Relaxed structures: Pb3Hg2S4Te

Hydrostatic pressure was applied to Pb3Hg2S4Te. The atoms and the lattice relaxed at each pressure.

Pb3Hg2S4Te (R3m), unstable to distortion according to a learned potential, relaxed in PBEsol (Quantum ESPRESSO):
{"group": "R3m", "cell": {"a": 4.126, "c": 50.318}, "sites": [["Hg", "3a", 0, 0, 0.4088], ["Hg", "3a", 0, 0, 0.7999], ["Pb", "3a", 0, 0, 0.1953], ["Pb", "3a", 0, 0, 0.5971], ["Pb", "3a", 0, 0, 0.9988], ["S", "3a", 0, 0, 0.1043], ["S", "3a", 0, 0, 0.2978], ["S", "3a", 0, 0, 0.4952], ["S", "3a", 0, 0, 0.8962], ["Te", "3a", 0, 0, 0.7066]]}

Pb3Hg2S4Te (R3m), at 2 GPa, relaxed in r2SCAN (VASP):
{"group": "R3m", "cell": {"a": 4.146, "c": 50.316}, "sites": [["Hg", "3a", 0, 0, 0.4083], ["Hg", "3a", 0, 0, 0.7998], ["Pb", "3a", 0, 0, 0.1954], ["Pb", "3a", 0, 0, 0.5971], ["Pb", "3a", 0, 0, 0.9987], ["S", "3a", 0, 0, 0.1043], ["S", "3a", 0, 0, 0.2979], ["S", "3a", 0, 0, 0.4957], ["S", "3a", 0, 0, 0.8965], ["Te", "3a", 0, 0, 0.7062]]}

Pb3Hg2S4Te (R3m), at 2 GPa, relaxed in PBEsol (Quantum ESPRESSO):
{"group": "R3m", "cell": {"a": 4.087, "c": 49.8}, "sites": [["Hg", "3a", 0, 0, 0.409], ["Hg", "3a", 0, 0, 0.8], ["Pb", "3a", 0, 0, 0.1953], ["Pb", "3a", 0, 0, 0.5971], ["Pb", "3a", 0, 0, 0.9989], ["S", "3a", 0, 0, 0.1043], ["S", "3a", 0, 0, 0.2977], ["S", "3a", 0, 0, 0.4951], ["S", "3a", 0, 0, 0.8961], ["Te", "3a", 0, 0, 0.7066]]}

Pb3Hg2S4Te (R3m), at 4 GPa, relaxed in r2SCAN (VASP):
{"group": "R3m", "cell": {"a": 4.11, "c": 49.821}, "sites": [["Hg", "3a", 0, 0, 0.4085], ["Hg", "3a", 0, 0, 0.8], ["Pb", "3a", 0, 0, 0.1955], ["Pb", "3a", 0, 0, 0.5972], ["Pb", "3a", 0, 0, 0.9988], ["S", "3a", 0, 0, 0.1043], ["S", "3a", 0, 0, 0.2977], ["S", "3a", 0, 0, 0.4956], ["S", "3a", 0, 0, 0.8964], ["Te", "3a", 0, 0, 0.7061]]}

Pb3Hg2S4Te (R3m), at 4 GPa, relaxed in PBEsol (Quantum ESPRESSO):
{"group": "R3m", "cell": {"a": 4.053, "c": 49.345}, "sites": [["Hg", "3a", 0, 0, 0.4091], ["Hg", "3a", 0, 0, 0.8001], ["Pb", "3a", 0, 0, 0.1953], ["Pb", "3a", 0, 0, 0.5971], ["Pb", "3a", 0, 0, 0.9989], ["S", "3a", 0, 0, 0.1043], ["S", "3a", 0, 0, 0.2977], ["S", "3a", 0, 0, 0.495], ["S", "3a", 0, 0, 0.896], ["Te", "3a", 0, 0, 0.7065]]}

Pb3Hg2S4Te (R3m), at 6 GPa, relaxed in r2SCAN (VASP):
{"group": "R3m", "cell": {"a": 4.077, "c": 49.389}, "sites": [["Hg", "3a", 0, 0, 0.4086], ["Hg", "3a", 0, 0, 0.8001], ["Pb", "3a", 0, 0, 0.1955], ["Pb", "3a", 0, 0, 0.5972], ["Pb", "3a", 0, 0, 0.9988], ["S", "3a", 0, 0, 0.1043], ["S", "3a", 0, 0, 0.2977], ["S", "3a", 0, 0, 0.4956], ["S", "3a", 0, 0, 0.8963], ["Te", "3a", 0, 0, 0.706]]}

Pb3Hg2S4Te (R3m), at 6 GPa, relaxed in PBEsol (Quantum ESPRESSO):
{"group": "R3m", "cell": {"a": 4.023, "c": 48.928}, "sites": [["Hg", "3a", 0, 0, 0.1999], ["Hg", "3a", 0, 0, 0.5908], ["Pb", "3a", 0, 0, 0.0012], ["Pb", "3a", 0, 0, 0.4029], ["Pb", "3a", 0, 0, 0.8046], ["S", "3a", 0, 0, 0.104], ["S", "3a", 0, 0, 0.505], ["S", "3a", 0, 0, 0.7024], ["S", "3a", 0, 0, 0.8957], ["Te", "3a", 0, 0, 0.2936]]}
